Relaxed structures: As3Ga3N4Sb2

Hydrostatic pressure was applied to As3Ga3N4Sb2. The atoms and the lattice relaxed at each pressure.

As3Ga3N4Sb2 (P3m1), unstable to distortion according to a learned potential, relaxed in r2SCAN+rVV10:
{"group": "P3m1", "cell": {"a": 3.146, "c": 23.992}, "sites": [["As", "1b", "1/3", "2/3", 0.0277], ["As", "1b", "1/3", "2/3", 0.6133], ["As", "1c", "2/3", "1/3", 0.2719], ["Ga", "1b", "1/3", "2/3", 0.381], ["Ga", "1c", "2/3", "1/3", 0.4897], ["Ga", "1c", "2/3", "1/3", 0.7647], ["N", "1b", "1/3", "2/3", 0.4622], ["N", "1b", "1/3", "2/3", 0.7612], ["N", "1c", "2/3", "1/3", 0.3539], ["N", "1c", "2/3", "1/3", 0.5713], ["Sb", "1b", "1/3", "2/3", 0.1418], ["Sb", "1c", "2/3", "1/3", 0.9114]]}

As3Ga3N4Sb2 (P3m1), at 1 GPa, relaxed in r2SCAN+rVV10:
{"group": "P3m1", "cell": {"a": 3.134, "c": 23.63}, "sites": [["As", "1b", "1/3", "2/3", 0.0247], ["As", "1b", "1/3", "2/3", 0.6177], ["As", "1c", "2/3", "1/3", 0.2704], ["Ga", "1b", "1/3", "2/3", 0.3812], ["Ga", "1c", "2/3", "1/3", 0.4915], ["Ga", "1c", "2/3", "1/3", 0.7653], ["N", "1b", "1/3", "2/3", 0.4634], ["N", "1b", "1/3", "2/3", 0.7602], ["N", "1c", "2/3", "1/3", 0.3535], ["N", "1c", "2/3", "1/3", 0.574], ["Sb", "1b", "1/3", "2/3", 0.1405], ["Sb", "1c", "2/3", "1/3", 0.9075]]}

As3Ga3N4Sb2 (P3m1), at 1 GPa, relaxed in rVV10:
{"group": "P3m1", "cell": {"a": 3.205, "c": 23.978}, "sites": [["As", "1b", "1/3", "2/3", 0.0247], ["As", "1b", "1/3", "2/3", 0.6177], ["As", "1c", "2/3", "1/3", 0.2709], ["Ga", "1b", "1/3", "2/3", 0.3824], ["Ga", "1c", "2/3", "1/3", 0.493], ["Ga", "1c", "2/3", "1/3", 0.7643], ["N", "1b", "1/3", "2/3", 0.4652], ["N", "1b", "1/3", "2/3", 0.7567], ["N", "1c", "2/3", "1/3", 0.3547], ["N", "1c", "2/3", "1/3", 0.5761], ["Sb", "1b", "1/3", "2/3", 0.1409], ["Sb", "1c", "2/3", "1/3", 0.9034]]}

As3Ga3N4Sb2 (P3m1), at 2 GPa, relaxed in r2SCAN+rVV10 (doubtful):
{"group": "P3m1", "cell": {"a": 3.125, "c": 23.343}, "sites": [["As", "1b", "1/3", "2/3", 0.0228], ["As", "1b", "1/3", "2/3", 0.6207], ["As", "1c", "2/3", "1/3", 0.2693], ["Ga", "1b", "1/3", "2/3", 0.3814], ["Ga", "1c", "2/3", "1/3", 0.493], ["Ga", "1c", "2/3", "1/3", 0.7667], ["N", "1b", "1/3", "2/3", 0.4645], ["N", "1b", "1/3", "2/3", 0.7587], ["N", "1c", "2/3", "1/3", 0.3533], ["N", "1c", "2/3", "1/3", 0.5763], ["Sb", "1b", "1/3", "2/3", 0.1397], ["Sb", "1c", "2/3", "1/3", 0.9036]]}

As3Ga3N4Sb2 (P3m1), at 2 GPa, relaxed in rVV10:
{"group": "P3m1", "cell": {"a": 3.192, "c": 23.533}, "sites": [["As", "1b", "1/3", "2/3", 0.0213], ["As", "1b", "1/3", "2/3", 0.6238], ["As", "1c", "2/3", "1/3", 0.2696], ["Ga", "1b", "1/3", "2/3", 0.3832], ["Ga", "1c", "2/3", "1/3", 0.4958], ["Ga", "1c", "2/3", "1/3", 0.7659], ["N", "1b", "1/3", "2/3", 0.4673], ["N", "1b", "1/3", "2/3", 0.7523], ["N", "1c", "2/3", "1/3", 0.3548], ["N", "1c", "2/3", "1/3", 0.5801], ["Sb", "1b", "1/3", "2/3", 0.139], ["Sb", "1c", "2/3", "1/3", 0.8968]]}

As3Ga3N4Sb2 (P3m1), at 3 GPa, relaxed in r2SCAN+rVV10 (doubtful):
{"group": "P3m1", "cell": {"a": 3.117, "c": 23.112}, "sites": [["As", "1b", "1/3", "2/3", 0.0213], ["As", "1b", "1/3", "2/3", 0.6231], ["As", "1c", "2/3", "1/3", 0.2684], ["Ga", "1b", "1/3", "2/3", 0.3816], ["Ga", "1c", "2/3", "1/3", 0.4942], ["Ga", "1c", "2/3", "1/3", 0.7678], ["N", "1b", "1/3", "2/3", 0.4654], ["N", "1b", "1/3", "2/3", 0.7571], ["N", "1c", "2/3", "1/3", 0.3531], ["N", "1c", "2/3", "1/3", 0.5782], ["Sb", "1b", "1/3", "2/3", 0.1391], ["Sb", "1c", "2/3", "1/3", 0.9007]]}

As3Ga3N4Sb2 (P3m1), at 3 GPa, relaxed in rVV10:
{"group": "P3m1", "cell": {"a": 3.183, "c": 23.305}, "sites": [["As", "1b", "1/3", "2/3", 0.0201], ["As", "1b", "1/3", "2/3", 0.6259], ["As", "1c", "2/3", "1/3", 0.2686], ["Ga", "1b", "1/3", "2/3", 0.3832], ["Ga", "1c", "2/3", "1/3", 0.4967], ["Ga", "1c", "2/3", "1/3", 0.7667], ["N", "1b", "1/3", "2/3", 0.4679], ["N", "1b", "1/3", "2/3", 0.7509], ["N", "1c", "2/3", "1/3", 0.3545], ["N", "1c", "2/3", "1/3", 0.5816], ["Sb", "1b", "1/3", "2/3", 0.1386], ["Sb", "1c", "2/3", "1/3", 0.8953]]}
